Relaxed structures: Mg2Zn3S5

In Mg2Zn3S5, every S atom was replaced by O, Se or Te. Each began in the structure of Mg2Zn3S5, and the atoms and the lattice relaxed within its symmetry.

Mg2Zn3O5 (R3m), relaxed in r2SCAN:
{"group": "R3m", "cell": {"a": 3.23, "c": 39.255}, "sites": [["Mg", "3a", 0, 0, 0.4664], ["Mg", "3a", 0, 0, 0.7327], ["O", "3a", 0, 0, 0.0505], ["O", "3a", 0, 0, 0.3169], ["O", "3a", 0, 0, 0.5165], ["O", "3a", 0, 0, 0.7832], ["O", "3a", 0, 0, 0.917], ["Zn", "3a", 0, 0, 0.0001], ["Zn", "3a", 0, 0, 0.2667], ["Zn", "3a", 0, 0, 0.8667]]}

Mg2Zn3Te5 (R3m), relaxed in r2SCAN:
{"group": "R3m", "cell": {"a": 4.407, "c": 54.565}, "sites": [["Mg", "3a", 0, 0, 0.2682], ["Mg", "3a", 0, 0, 0.5311], ["Te", "3a", 0, 0, 0.0822], ["Te", "3a", 0, 0, 0.2171], ["Te", "3a", 0, 0, 0.4797], ["Te", "3a", 0, 0, 0.6846], ["Te", "3a", 0, 0, 0.9539], ["Zn", "3a", 0, 0, 0.0024], ["Zn", "3a", 0, 0, 0.1307], ["Zn", "3a", 0, 0, 0.7333]]}

Mg2Zn3Se5 (R3m), held on the lattice of Mg2Zn3S5, relaxed in r2SCAN:
{"group": "R3m", "cell": {"a": 3.881, "c": 47.791}, "sites": [["Mg", "3a", 0, 0, 0.4686], ["Mg", "3a", 0, 0, 0.7322], ["Se", "3a", 0, 0, 0.0469], ["Se", "3a", 0, 0, 0.3157], ["Se", "3a", 0, 0, 0.5196], ["Se", "3a", 0, 0, 0.783], ["Se", "3a", 0, 0, 0.9176], ["Zn", "3a", 0, 0, 0.2665], ["Zn", "3a", 0, 0, 0.8686], ["Zn", "3a", 0, 0, 0.9979]]}
